Hexagonal WMoSb2 from first principles

The starting structure is that of MoP (P-6m2), with half of the Mo replaced by W and P replaced by Sb in one ordered arrangement.

How was it computed?
The geometry is from PBE (VASP, 450 eV cutoff) under symmetry constraints. Values from the machine-learned potential PET-OMat-S follow a separate relaxation.

Computing times, on virtual CPUs of a shared server
Method | k-points | One run
PBE (VASP) | 13×13×5 | 72 s on 1 CPU
PET-OMat-S | n/a | under 1 s on 1 CPU
One run is the wall time to compute the 4-atom cell from scratch, at fixed geometry with those k-points, plus any analysis of its bands, orbitals and charges, which differs between methods.

The density of states is a broadened average over interpolated bands, and can be 20% or more from the value at the Fermi level itself. The Fermi velocity is from interpolated bands, which at times puts it 10 to 20% too low.

What does the calculation predict?
Formation energy (eV/atom): PBE gives 0.478, PET-OMat-S gives 0.500
Volume per atom (Å³): PBE gives 20.03, PET-OMat-S gives 20.11
Bulk modulus (GPa): PBE gives 146, PET-OMat-S gives 145
Density of states at E_F (states/eV per atom): PBE gives 0.51
Shear modulus (GPa): PBE gives 73, PET-OMat-S gives 74
Debye temperature from elasticity (K): PBE gives 317, PET-OMat-S gives 318
Highest phonon at Γ (cm⁻¹): PBE gives 234, PET-OMat-S gives 230
Mean Fermi velocity (10⁵ m/s): PBE gives 5.0

It has no band gap in PBE, and the states at the Fermi level are mainly Mo d and W d.

What is known of its stability?
At 0 K, PBE finds no imaginary vibration at the zone centre. In PBE it is unstable against its elements.

Where are the atoms?
Hexagonal, P-6m2 (No. 187), with a = 3.571 Å, c = 7.255 Å
Mo 1e (2/3, 1/3, 0)
Sb 2g (0, 0, 0.249)
W 1f (2/3, 1/3, 1/2)